Relaxed structures: PbI2

In PbI2, every I atom was replaced by Cl or Br. Each began in the structure of PbI2, and the atoms and the lattice relaxed within its symmetry.

PbI2 (P63mc), relaxed in rev-vdW-DF2 (Quantum ESPRESSO):
{"group": "P6_3mc", "cell": {"a": 4.576, "c": 14.164}, "sites": [["I", "2a", 0, 0, 0.1337], ["I", "2b", "1/3", "2/3", 0.3663], ["Pb", "2b", "1/3", "2/3", 0]]}

PbCl2 (P63mc), unstable to distortion according to a learned potential, relaxed in rev-vdW-DF2 (Quantum ESPRESSO) (doubtful):
{"group": "P6_3mc", "cell": {"a": 4.396, "c": 10.982}, "sites": [["Cl", "2a", 0, 0, 0.1321], ["Cl", "2b", "1/3", "2/3", 0.3671], ["Pb", "2b", "1/3", "2/3", 0.0008]]}

PbBr2 (P63mc), relaxed in rev-vdW-DF2 (Quantum ESPRESSO):
{"group": "P6_3mc", "cell": {"a": 4.424, "c": 12.6}, "sites": [["Br", "2a", 0, 0, 0.1334], ["Br", "2b", "1/3", "2/3", 0.3665], ["Pb", "2b", "1/3", "2/3", 0.0001]]}
